Relaxed structures: CaSiO3

In CaSiO3, one Ca atom in 6 (site 1 of 3) was replaced by Y or Ag. All runs used one cell of 30 atoms, in which the atoms and the lattice relaxed.

CaSiO3 (P-1), relaxed in r2SCAN:
{"group": "P-1", "cell": {"a": 6.653, "b": 6.696, "c": 9.275, "alpha": 69.74, "beta": 83.47, "gamma": 75.99}, "sites": [["Ca", "2i", 0.074, 0.4216, 0.3353], ["Ca", "2i", 0.2378, 0.2553, 0.0005], ["Ca", "2i", 0.41, 0.7678, 0.3524], ["O", "2i", 0.043, 0.7305, 0.4036], ["O", "2i", 0.1282, 0.6001, 0.0602], ["O", "2i", 0.1365, 0.0044, 0.8627], ["O", "2i", 0.1397, 0.1107, 0.2641], ["O", "2i", 0.2452, 0.9012, 0.6134], ["O", "2i", 0.2677, 0.471, 0.7432], ["O", "2i", 0.3859, 0.8434, 0.0947], ["O", "2i", 0.4125, 0.3833, 0.4058], ["O", "2i", 0.4535, 0.6899, 0.8647], ["Si", "2i", 0.043, 0.0219, 0.6987], ["Si", "2i", 0.2704, 0.7737, 0.9844], ["Si", "2i", 0.3928, 0.661, 0.7063]]}

Y substituting for Ca (site 1 of 3) in CaSiO3 (P-1), 1 in 6, relaxed in r2SCAN:
30
Lattice="6.7251 0.0315 -0.0475 1.6429 6.4935 -0.0195 1.0238 3.0662 8.7088" pbc="T T T"
Ca 6.345 4.917 -0.051
Si 5.309 1.59 0.062
O 1.937 4.082 0.631
O 4.097 5.764 0.789
O 5.947 0.446 1.119
O 4.401 2.535 1.106
O 6.188 4.227 2.22
O 1.35 1.549 2.287
Si 5.005 3.158 2.501
Si 8.318 7.306 2.539
Y 1.614 3.733 2.937
Ca 4.446 6.2 3.06
O 5.677 1.887 3.336
O 3.867 3.86 3.401
O 1.864 5.947 3.448
O 7.596 3.595 5.088
O 5.52 5.777 5.191
O 3.647 7.641 5.326
Ca 4.93 3.464 5.621
Ca 7.805 5.869 5.744
Si 1.037 2.271 6.085
Si 4.388 6.4 6.144
O 3.278 5.273 6.449
O 7.973 8.126 6.354
O 4.988 7.071 7.532
O 3.416 9.125 7.52
O 5.307 3.85 7.855
O 7.497 5.528 8.098
Si 4.095 8.015 8.581
Ca 3.032 4.662 8.653

Y substituting for Ca (site 1 of 3) in CaSiO3 (P-1), 1 in 6, relaxed in PBEsol:
30
Lattice="6.6885 0.0195 -0.0262 1.6224 6.485 -0.0088 1.0403 3.069 8.6926" pbc="T T T"
Si 5.278 1.572 0.072
O 1.9 4.073 0.639
O 4.071 5.767 0.827
O 4.331 2.508 1.111
O 7.539 6.902 1.121
O 6.132 4.209 2.238
O 1.355 1.566 2.301
Si 4.946 3.125 2.514
Si 8.26 7.286 2.571
Y 1.575 3.742 2.924
Ca 4.399 6.157 3.078
O 5.602 1.847 3.371
O 3.806 3.825 3.432
O 1.87 5.93 3.457
O 7.558 3.596 5.088
O 5.524 5.76 5.185
O 3.687 7.662 5.301
Ca 4.946 3.473 5.626
Ca 7.792 5.852 5.765
Si 1.065 2.278 6.067
Si 4.4 6.408 6.149
O 7.941 8.098 6.366
O 3.278 5.284 6.458
O 5.017 7.088 7.537
O 3.422 9.145 7.518
O 5.293 3.826 7.838
O 7.486 5.53 8.101
Si 4.087 8.019 8.586
Ca 3.037 4.668 8.651
Ca 7.333 7.961 8.657

Ag substituting for Ca (site 1 of 3) in CaSiO3 (P-1), 1 in 6, spin-polarized, relaxed in r2SCAN:
30
Lattice="6.5546 -0.0424 -0.0938 1.5283 6.42 -0.1148 0.903 2.9153 8.7491" pbc="T T T"
Ca 1.942 1.675 -0.05
Si 5.133 1.439 0.011
O 1.811 4.015 0.292
O 3.932 5.695 0.773
O 4.183 2.368 1.046
O 7.324 6.749 0.969
O 5.916 4.076 2.18
O 1.31 1.569 2.355
Si 8.017 7.128 2.424
Si 4.752 2.986 2.46
Ag 1.457 3.721 2.86
Ca 4.222 5.999 2.997
O 5.348 1.665 3.274
O 3.627 3.652 3.398
O 1.785 5.86 3.395
O 5.325 5.682 5.079
O 7.121 3.416 5.191
O 3.535 7.574 5.281
Ca 4.749 3.313 5.606
Ca 7.571 5.575 5.629
Si 4.243 6.299 6.084
Si 0.928 2.179 6.15
O 7.65 7.77 6.288
O 3.169 5.159 6.425
O 4.875 6.981 7.452
O 1.735 2.586 7.554
O 5.025 3.55 7.84
O 7.163 5.243 8.072
Si 3.88 7.856 8.492
Ca 7.062 7.617 8.582

Ag substituting for Ca (site 1 of 3) in CaSiO3 (P-1), 1 in 6, spin-polarized, relaxed in PBEsol:
30
Lattice="6.5401 -0.039 -0.0989 1.5282 6.4074 -0.1178 0.8954 2.9071 8.7347" pbc="T T T"
Ca 1.938 1.676 -0.053
Si 5.124 1.439 -0.006
O 1.799 3.998 0.289
O 3.936 5.689 0.784
O 4.16 2.368 1.029
O 7.312 6.724 0.95
O 5.915 4.076 2.166
O 1.319 1.572 2.35
Si 4.741 2.985 2.447
Si 8.004 7.116 2.41
Ag 1.457 3.715 2.851
Ca 4.204 5.982 2.995
O 5.323 1.655 3.274
O 3.614 3.66 3.393
O 1.795 5.839 3.393
O 5.314 5.658 5.06
O 7.083 3.42 5.177
O 3.529 7.562 5.259
Ca 4.742 3.316 5.591
Ca 7.553 5.563 5.612
Si 0.915 2.174 6.144
Si 4.232 6.283 6.074
O 7.618 7.748 6.275
O 3.151 5.139 6.417
O 4.879 6.966 7.443
O 1.73 2.594 7.549
O 4.998 3.534 7.812
O 7.154 5.24 8.041
Si 3.87 7.839 8.484
Ca 7.047 7.6 8.559
